Relaxed structures: ScIr2In

In ScIr2In, one Ir atom in 16 was replaced by Pd, Ag or Au. All runs used one cell of 32 atoms, in which the atoms and the lattice relaxed.

ScIr2In (P4/mmm), relaxed in PBEsol:
{"group": "P4/mmm", "cell": {"a": 4.293, "c": 3.519}, "sites": [["In", "1c", 0.5, 0.5, 0], ["Ir", "2e", 0, 0.5, 0.5], ["Sc", "1a", 0, 0, 0]]}

ScIr2In (P4/mmm), relaxed in HSE06:
{"group": "P4/mmm", "cell": {"a": 4.362, "c": 3.446}, "sites": [["In", "1c", 0.5, 0.5, 0], ["Ir", "2e", 0, 0.5, 0.5], ["Sc", "1a", 0, 0, 0]]}

ScIr2In (P4/mmm), relaxed in HSEsol:
{"group": "P4/mmm", "cell": {"a": 4.321, "c": 3.427}, "sites": [["In", "1c", 0.5, 0.5, 0], ["Ir", "2e", 0, 0.5, 0.5], ["Sc", "1a", 0, 0, 0]]}

Pd substituting for Ir in ScIr2In (P4/mmm), 1 in 16, relaxed in r2SCAN:
{"group": "Immm", "cell": {"a": 8.651, "b": 8.672, "c": 14.132}, "sites": [["In", "8m", 0.2496, 0.5, 0.3748], ["In", "8m", 0.2499, 0, 0.3748], ["Ir", "2a", 0, 0, 0], ["Ir", "2b", 0, 0.5, 0.5], ["Ir", "2c", 0, 0, 0.5], ["Ir", "4i", 0, 0, 0.2501], ["Ir", "4j", 0, 0.5, 0.2491], ["Ir", "8k", 0.25, 0.25, 0.25], ["Ir", "8n", 0.2497, 0.2502, 0], ["Pd", "2d", 0, 0.5, 0], ["Sc", "8l", 0, 0.2464, 0.1268], ["Sc", "8l", 0, 0.2497, 0.375]]}

Pd substituting for Ir in ScIr2In (P4/mmm), 1 in 16, relaxed in PBEsol:
{"group": "Immm", "cell": {"a": 8.564, "b": 8.59, "c": 14.152}, "sites": [["In", "8m", 0.2495, 0.5, 0.3748], ["In", "8m", 0.2499, 0.5, 0.1251], ["Ir", "2a", 0, 0, 0], ["Ir", "2b", 0, 0.5, 0.5], ["Ir", "2c", 0, 0, 0.5], ["Ir", "4i", 0, 0, 0.2501], ["Ir", "4j", 0, 0.5, 0.2491], ["Ir", "8k", 0.25, 0.25, 0.25], ["Ir", "8n", 0.2498, 0.2501, 0], ["Pd", "2d", 0, 0.5, 0], ["Sc", "8l", 0, 0.2466, 0.1268], ["Sc", "8l", 0, 0.2497, 0.375]]}

Pd substituting for Ir in ScIr2In (P4/mmm), 1 in 16, relaxed in HSE06:
{"group": "Immm", "cell": {"a": 8.677, "b": 8.687, "c": 13.973}, "sites": [["In", "8m", 0.2498, 0, 0.3748], ["In", "8m", 0.2499, 0.5, 0.3746], ["Ir", "2b", 0, 0.5, 0.5], ["Ir", "2c", 0, 0, 0.5], ["Ir", "2d", 0, 0.5, 0], ["Ir", "4i", 0, 0, 0.2496], ["Ir", "4j", 0, 0.5, 0.2501], ["Ir", "8k", 0.25, 0.25, 0.25], ["Ir", "8n", 0.25, 0.2502, 0.5], ["Pd", "2a", 0, 0, 0], ["Sc", "8l", 0, 0.2503, 0.375], ["Sc", "8l", 0, 0.2535, 0.1269]]}

Ag substituting for Ir in ScIr2In (P4/mmm), 1 in 16, relaxed in r2SCAN:
{"group": "Immm", "cell": {"a": 8.646, "b": 8.671, "c": 14.231}, "sites": [["Ag", "2a", 0, 0, 0], ["In", "8m", 0.2479, 0.5, 0.3734], ["In", "8m", 0.249, 0, 0.375], ["Ir", "2b", 0, 0.5, 0.5], ["Ir", "2c", 0, 0, 0.5], ["Ir", "2d", 0, 0.5, 0], ["Ir", "4i", 0, 0, 0.2487], ["Ir", "4j", 0, 0.5, 0.25], ["Ir", "8k", 0.25, 0.25, 0.25], ["Ir", "8n", 0.2486, 0.2492, 0], ["Sc", "8l", 0, 0.2501, 0.3755], ["Sc", "8l", 0, 0.2566, 0.1289]]}

Ag substituting for Ir in ScIr2In (P4/mmm), 1 in 16, relaxed in PBEsol:
{"group": "Immm", "cell": {"a": 8.563, "b": 8.588, "c": 14.242}, "sites": [["Ag", "2d", 0, 0.5, 0], ["In", "8m", 0.2481, 0, 0.3736], ["In", "8m", 0.249, 0.5, 0.375], ["Ir", "2a", 0, 0, 0], ["Ir", "2b", 0, 0.5, 0.5], ["Ir", "2c", 0, 0, 0.5], ["Ir", "4i", 0, 0, 0.25], ["Ir", "4j", 0, 0.5, 0.2488], ["Ir", "8k", 0.25, 0.25, 0.25], ["Ir", "8n", 0.2488, 0.2506, 0], ["Sc", "8l", 0, 0.2437, 0.1288], ["Sc", "8l", 0, 0.2499, 0.3754]]}

Ag substituting for Ir in ScIr2In (P4/mmm), 1 in 16, relaxed in HSE06:
{"group": "Immm", "cell": {"a": 8.664, "b": 8.68, "c": 14.106}, "sites": [["Ag", "2d", 0, 0.5, 0], ["In", "8m", 0.2477, 0, 0.3731], ["In", "8m", 0.2492, 0.5, 0.375], ["Ir", "2a", 0, 0, 0], ["Ir", "2b", 0, 0.5, 0.5], ["Ir", "2c", 0, 0, 0.5], ["Ir", "4i", 0, 0, 0.2501], ["Ir", "4j", 0, 0.5, 0.2493], ["Ir", "8k", 0.25, 0.25, 0.25], ["Ir", "8n", 0.2488, 0.2508, 0], ["Sc", "8l", 0, 0.2433, 0.129], ["Sc", "8l", 0, 0.2499, 0.3756]]}

Au substituting for Ir in ScIr2In (P4/mmm), 1 in 16, relaxed in r2SCAN:
{"group": "Immm", "cell": {"a": 8.636, "b": 8.646, "c": 14.287}, "sites": [["Au", "2d", 0, 0.5, 0], ["In", "8m", 0.2473, 0, 0.3728], ["In", "8m", 0.2494, 0.5, 0.3752], ["Ir", "2a", 0, 0, 0], ["Ir", "2b", 0, 0.5, 0.5], ["Ir", "2c", 0, 0, 0.5], ["Ir", "4i", 0, 0, 0.2496], ["Ir", "4j", 0, 0.5, 0.2497], ["Ir", "8k", 0.25, 0.25, 0.25], ["Ir", "8n", 0.2489, 0.2508, 0], ["Sc", "8l", 0, 0.2446, 0.1288], ["Sc", "8l", 0, 0.25, 0.3754]]}

Au substituting for Ir in ScIr2In (P4/mmm), 1 in 16, relaxed in PBEsol:
{"group": "Immm", "cell": {"a": 8.557, "b": 8.565, "c": 14.292}, "sites": [["Au", "2d", 0, 0.5, 0], ["In", "8m", 0.2474, 0, 0.373], ["In", "8m", 0.2494, 0.5, 0.3752], ["Ir", "2a", 0, 0, 0], ["Ir", "2b", 0, 0.5, 0.5], ["Ir", "2c", 0, 0, 0.5], ["Ir", "4i", 0, 0, 0.2496], ["Ir", "4j", 0, 0.5, 0.2496], ["Ir", "8k", 0.25, 0.25, 0.25], ["Ir", "8n", 0.2489, 0.2507, 0], ["Sc", "8l", 0, 0.2448, 0.1287], ["Sc", "8l", 0, 0.25, 0.3754]]}

Au substituting for Ir in ScIr2In (P4/mmm), 1 in 16, relaxed in HSE06:
{"group": "Immm", "cell": {"a": 8.646, "b": 8.651, "c": 14.175}, "sites": [["Au", "2d", 0, 0.5, 0], ["In", "8m", 0.2472, 0, 0.3726], ["In", "8m", 0.2496, 0.5, 0.3752], ["Ir", "2a", 0, 0, 0], ["Ir", "2b", 0, 0.5, 0.5], ["Ir", "2c", 0, 0, 0.5], ["Ir", "4i", 0, 0, 0.2498], ["Ir", "4j", 0, 0.5, 0.2501], ["Ir", "8k", 0.25, 0.25, 0.25], ["Ir", "8n", 0.2487, 0.251, 0], ["Sc", "8l", 0, 0.2443, 0.129], ["Sc", "8l", 0, 0.2499, 0.3755]]}

Au substituting for Ir in ScIr2In (P4/mmm), 1 in 16, relaxed in HSEsol:
{"group": "Immm", "cell": {"a": 8.564, "b": 8.571, "c": 14.091}, "sites": [["Au", "2d", 0, 0.5, 0], ["In", "8m", 0.2474, 0, 0.3727], ["In", "8m", 0.2496, 0.5, 0.3752], ["Ir", "2a", 0, 0, 0], ["Ir", "2b", 0, 0.5, 0.5], ["Ir", "2c", 0, 0, 0.5], ["Ir", "4i", 0, 0, 0.2498], ["Ir", "4j", 0, 0.5, 0.2501], ["Ir", "8k", 0.25, 0.25, 0.25], ["Ir", "8n", 0.2486, 0.2511, 0], ["Sc", "8l", 0, 0.2445, 0.1289], ["Sc", "8l", 0, 0.2499, 0.3755]]}
